Relaxed structures: LuY

Films of LuY with (10-10) faces were cut to different thicknesses. Each has the bulk's composition, and bare surfaces. Indices refer to the conventional cell of the ordered crystal (R-3m). On the cubic axes of the simpler crystal in which Y and Lu aren't told apart, (10-10) is of the type {211}. The in-plane lattice was held at the bulk's, and all atoms relaxed.

The (10-10) surface of LuY (R-3m), 4.0 Å film, relaxed in PBEsol (GPAW):
8
Lattice="16.8629 0 0 0 3.4486 0 0 0 15.9866" pbc="T T F"
Lu 2.77 1.724 6.703
Y 11.072 1.724 6.66
Lu 14.025 0 7.168
Y 5.671 0 7.328
Y 16.813 1.724 8.659
Lu 8.459 1.724 8.818
Lu 2.851 0 9.284
Y 11.412 0 9.327

The (10-10) surface of LuY (R-3m), 5.0 Å film, relaxed in PBEsol (GPAW):
10
Lattice="16.8629 0 0 0 3.4486 0 0 0 16.9821" pbc="T T F"
Lu 2.722 1.724 6.781
Y 11.127 1.724 6.76
Y 5.541 0 7.408
Lu 13.924 0 7.533
Y 0 1.724 8.491
Lu 8.431 1.724 8.491
Lu 2.939 0 9.449
Y 11.322 0 9.574
Y 5.736 1.724 10.222
Lu 14.141 1.724 10.201

The (10-10) surface of LuY (R-3m), 6.0 Å film, relaxed in PBEsol (GPAW):
12
Lattice="16.8629 0 0 0 3.4486 0 0 0 17.9777" pbc="T T F"
Lu 3.324 1.724 6.077
Y 10.676 1.724 7.119
Y 6.028 0 7.508
Lu 13.676 0 7.669
Y 0.067 1.724 8.005
Lu 2.914 0 8.668
Lu 8.328 1.724 9.309
Y 11.175 0 9.972
Lu 14.429 1.724 10.308
Y 5.214 1.724 10.47
Y 0.566 0 10.859
Lu 7.918 0 11.901

The (10-10) surface of LuY (R-3m), 7.0 Å film, relaxed in PBEsol (GPAW):
14
Lattice="16.8629 0 0 0 3.4486 0 0 0 18.9732" pbc="T T F"
Y 10.996 1.724 6.701
Lu 2.911 1.724 6.795
Lu 13.946 0 7.285
Y 5.757 0 7.509
Y 16.858 1.724 8.465
Lu 8.43 1.724 8.865
Lu 2.81 0 9.487
Y 11.242 0 9.487
Lu 14.054 1.724 10.109
Y 5.626 1.724 10.508
Y 16.727 0 11.465
Lu 8.538 0 11.688
Lu 2.71 1.724 12.178
Y 11.488 1.724 12.272
